Magnetic moments of Li2ZnFeF7 (Ima2)

The starting structure is that of Na2MgAlF7 (Ima2), with Al replaced by Fe, Na replaced by Li, and Mg replaced by Zn.

Method
VASP relaxed the atoms and the lattice in PBE+U, with PBE PAW potentials (Li_sv, F, Fe_pv, Zn), a 520 eV cutoff, Gaussian smearing of 0.05 eV, U = 5.3 eV on Fe d and 4×4×4 k-points along the computed cell's own vectors. r2SCAN was run once at that geometry, with no U, from the same starting spins. The spins are collinear and spin–orbit coupling is left out, so no moment has an orbital part. An atom's moment is the part within a sphere round it, so the atoms' moments needn't add up to the cell's. In a test, such moments on V to Ni lay typically 0.2 to 0.4 μB from measured ordered moments. In a test, a search of spin orders like the one below ended with antiparallel spins for three in four known antiferromagnets, and with parallel ones for seven in eight ferromagnets.

Computing times, on virtual CPUs of a shared server
Method | k-points | Work | Runs | Total CPU time
PBE+U (VASP) | 4×4×4 | 1 cell of 22 atoms, relaxed | 4 | 2.4 h
r2SCAN (VASP) | 4×4×4 | 1 cell of 22 atoms, fixed geometry | 1 | 79 min
A total includes any relaxation, mostly from another method's geometry, and further runs for band edges, spin states, other properties or references, whose cells and meshes can differ.

The atoms moved far, or the cell changed much in shape, as it relaxed. So its bonds may not be those of the starting structure. The PBE+U formation energy is against the pure elements, each relaxed by the same method but with no U on Fe. It includes the fitted corrections of Wang et al. (2021) that the Materials Project uses: −0.462 eV for each F and −2.256 eV for each Fe. In a test on known compounds, such values lay typically 0.05 eV per atom from measured enthalpies, and over 0.18 in one case of ten. It doesn't show whether the crystal is stable against other compounds.

Results
Property | Method and value
Net spin moment of the 22-atom cell | PBE+U gives 0.00 μB, r2SCAN gives 0.00 μB
Formation energy | PBE+U gives −2.820 eV/atom
Volume | PBE+U gives 12.74 Å³ per atom

In PBE+U the state given has antiparallel spins that cancel, and a gap at the computed k-points. Its spins started with sizes of 5 μB on Fe. The crystal was first relaxed from a start with parallel spins, and one other pattern of signs was then tried at that geometry. That lay 2 meV per atom of Fe below the first state, so it was relaxed in its turn and is the one given. The first had parallel spins, with a net moment of 10.00 μB for this cell. So small a difference leaves the true order open. The relaxation kept the symmetry of the atoms and their starting spins. Any distortions of under 0.02 Å were then averaged out.

Structure
The crystal is orthorhombic (Ima2). Its 22-atom cell in JSON:
{"lattice_angstrom": [[-5.3568, 3.4158, 3.8294], [5.3568, -3.4158, 3.8294], [5.3568, 3.4158, -3.8294]], "species": ["Li", "Li", "Li", "Li", "F", "F", "F", "F", "F", "F", "F", "F", "F", "F", "F", "F", "F", "F", "Fe", "Fe", "Zn", "Zn"], "fractional": [[0.0091, 0.1038, 0.4053], [0.6984, 0.6038, 0.5947], [0.986, 0.986, 0.0], [0.986, 0.486, 0.5], [0.503, 0.9407, 0.3198], [0.6209, 0.1833, 0.6802], [0.6209, 0.4407, 0.9376], [0.503, 0.6833, 0.0624], [0.1374, 0.5757, 0.3348], [0.2409, 0.8026, 0.6652], [0.2409, 0.0757, 0.9383], [0.1374, 0.3026, 0.0617], [0.9986, 0.6317, 0.8669], [0.7648, 0.1317, 0.1331], [0.6581, 0.4611, 0.3435], [0.1176, 0.3146, 0.6565], [0.1176, 0.9611, 0.303], [0.6581, 0.8146, 0.697], [0.3884, 0.3884, 0.0], [0.3884, 0.8884, 0.5], [0.89, 0.3871, 0.0028], [0.3843, 0.8871, 0.9972]]}

Spin moments in μB, in the same order of atoms:
PBE+U: 0.00 0.00 0.00 0.00 −0.09 −0.09 0.09 0.09 −0.06 −0.06 0.06 0.06 0.00 0.00 0.07 0.07 −0.07 −0.07 4.43 −4.43 0.00 0.00
r2SCAN: 0.00 0.00 0.00 0.00 −0.11 −0.11 0.11 0.11 −0.08 −0.08 0.08 0.08 0.00 0.00 0.09 0.09 −0.09 −0.09 4.29 −4.29 0.00 0.00